Tetragonal Nb4SiCN2 from first principles

Nb4SiCN2 was derived from Nb2CN (P4/mmm; itself made from NbN by substitution) by replacing 50% of the C by Si in an ordered pattern.

r2SCAN: meta-GGA DFT (VASP), gave the structure
PBE: plane-wave DFT (VASP), relaxed for itself
PET-MAD-S 1.6: machine-learned potential, relaxed for itself

Computing times, on virtual CPUs of a shared server
Method | k-points | One run
r2SCAN (VASP) | 9×9×9 | not given
r2SCAN (GPAW) | 9×9×9 | 7.1 min on 8 CPUs
PBE (VASP) | 9×9×9 | not given
SCAN (VASP) | 9×9×9 | not given
PET-MAD-S 1.6 | n/a | under 1 s on 1 CPU
One run is the wall time to compute the 8-atom cell from scratch, at fixed geometry with those k-points, plus any analysis of its bands, orbitals and charges, which differs between methods.

A machine-learned potential finds that this structure, once disturbed, distorts and gains at least 108 meV per atom. The density of states is a broadened average over interpolated bands, and can be 20% or more from the value at the Fermi level itself. The formation energy's elemental references include diamond-cubic C.

Tetragonal, I4/mmm (No. 139), with a = 4.629 Å, c = 9.260 Å
Si 2b (0, 0, 1/2)
C 2a (0, 0, 0)
N 4d (0, 1/2, 1/4)
Nb 4c (0, 1/2, 0), 4e (0, 0, 0.235)

Method | Formation energy (eV/atom) | Volume per atom (Å³) | Density of states within 0.4 eV of E_F (states/eV per atom)
r2SCAN | −0.480 | 12.40 | 0.51
PBE | −0.387 | 12.48 | 0.54
PET-MAD-S 1.6 | −0.575 | 12.54 | n/a

It has no band gap in r2SCAN, and the states at the Fermi level are mainly Nb d.

At 0 K, PET-MAD-S 1.6 finds it unstable, with imaginary vibration at the zone centre (down to 40i cm⁻¹).